Crystal record: PtZn3 (Pmm2)

PtZn3 was derived from PtAu3 (Pmm2) by replacing Au by Zn.

Method
The geometry is from r2SCAN (500 eV cutoff) under symmetry constraints. Values from the hybrid HSE06 follow a separate relaxation.

Computing times, on virtual CPUs of a shared AMD EPYC server
Method | k-points | One run
r2SCAN | 13×8×8 | 53 s on 1 CPU
r2SCAN+SOC | 13×8×8 | 3.1 min on 2 CPUs
HSE06 | 11×7×7 | 38 s on 4 CPUs
HSE12s | 11×7×7 | 44 s on 4 CPUs
One run is the wall time to compute the 4-atom cell from scratch, at fixed geometry with those k-points, plus any analysis of its bands, orbitals and charges, which differs between methods.

The plasma energy is the unscreened one, from the bands' slopes on the Fermi surface, which was sampled on a fine grid of its own, and not on the k-mesh. It is not the plasmon's energy, which is shifted by transitions between bands. Among metals that have been measured, Drude fits to optical data mostly come within 10% of such values for simple and noble metals. They are up to about 40% lower for transition metals and their compounds, and lower still for strongly correlated ones. The mean over directions is a root mean square. Spin-orbit coupling can matter with Pt: in tests on metals with 5d elements, it lowered the plasma energy by 5% typically and 17% at most. The resistivity is only the part that phonons cause in a perfect, ordered crystal, by the Boltzmann equation with harmonic phonons and no thermal expansion. In tests, half of 74 compounds measured 1.1 to 2 times r2SCAN's value, or 1.2 to 2.1 times PBEsol's, in part from their defects. A quarter measured more, carbides often several times as much, and a few about a third less than was computed. Spin-orbit coupling is left out, and can matter with Pt: in tests with Ta, W, Re, Ir and Pt, leaving it out put the resistivity 4 to 36% low. The mean over directions is the inverse of the mean conductivity, and is near a polycrystal's value. HSE06 tends to make a metal's bands too wide and its moments too large, so a GGA is often nearer to measurement.

Structure
The crystal is orthorhombic (Pmm2). Its primitive cell in POSCAR format:
PtZn3
1.0
2.8001 0 0
0 4.3227 0
0 0 4.655
Pt Zn
1 3
Direct
0 0 0.0208
0 0.5 0.3547
0.5 0 0.5178
0.5 0.5 0.8545

Stability
At 0 K, r2SCAN finds no imaginary vibration in a supercell of 180 atoms.

Properties
Property | Method and value
Formation energy (eV/atom) | r2SCAN gives −0.357, HSE06 gives −0.412
Volume per atom (Å³) | r2SCAN gives 14.09, HSE06 gives 14.44
Resistivity from phonons at 300 K (mean over directions), in μΩ cm | r2SCAN gives 9.4
Drude plasma energy (mean over directions), in eV | r2SCAN gives 7.37

It has no band gap in r2SCAN, and the states at the Fermi level are mainly Zn p and Pt d. It has none in HSE06 or HSE12s either.